Computed properties of Au4Zn2Al (I4/mmm)

The starting structure is a calculated one from the Alexandria database (agm006012324).

Method
r2SCAN: meta-GGA DFT (our DFT code), gave the structure
PBEsol: plane-wave DFT (our DFT code), relaxed for itself
MACE-MPA-0: machine-learned potential, relaxed for itself

Computing times, on virtual CPUs of a shared AMD EPYC server
Method | k-points | One run
r2SCAN (our DFT code) | 9×9×9 | 59 s on 1 CPU
r2SCAN (VASP) | 9×9×9 | not given
PBEsol (our DFT code) | 9×9×9 | 44 s on 1 CPU
mBEEF (VASP) | 9×9×9 | not given
revTPSS (VASP) | 9×9×9 | not given
HSE06 (our DFT code) | 7×7×7 | 52 s on 6 CPUs
HISS+SOC (our DFT code) | 7×7×7 | 3.1 min on 16 CPUs
MACE-MPA-0 | n/a | under 1 s on 1 CPU
One run is the wall time to compute the 7-atom cell from scratch, at fixed geometry with those k-points, plus any analysis of its bands, orbitals and charges, which differs between methods.

The density of states is a broadened average over interpolated bands, and can be 20% or more from the value at the Fermi level itself.

Structure
The crystal is tetragonal (I4/mmm). Its primitive cell in extended XYZ format, in Å:
7
Lattice="-3.0025 3.0025 3.31 3.0025 -3.0025 3.31 3.0025 3.0025 -3.31" pbc="T T T"
Al 0 0 0
Zn 0 3.002 0
Zn 3.002 0 0
Au 1.501 1.501 1.655
Au -1.501 1.501 1.655
Au 1.501 1.501 -1.655
Au 1.501 -1.501 1.655

Properties
Formation energy (eV/atom): r2SCAN gives −0.234, PBEsol gives −0.226, MACE-MPA-0 gives −0.230
Volume per atom (Å³): r2SCAN gives 17.05, PBEsol gives 16.74, MACE-MPA-0 gives 17.59
Bulk modulus (GPa): PBEsol gives 129, MACE-MPA-0 gives 111
Density of states at E_F (states/eV per atom): r2SCAN gives 0.28, PBEsol gives 0.29
Highest phonon at Γ (cm⁻¹): PBEsol gives 253, MACE-MPA-0 gives 220

It has no band gap in r2SCAN. It has none in HSE06 or HISS+SOC either.

Stability
At 0 K, PBEsol finds it unstable, with imaginary vibration at the zone centre (down to 27i cm⁻¹).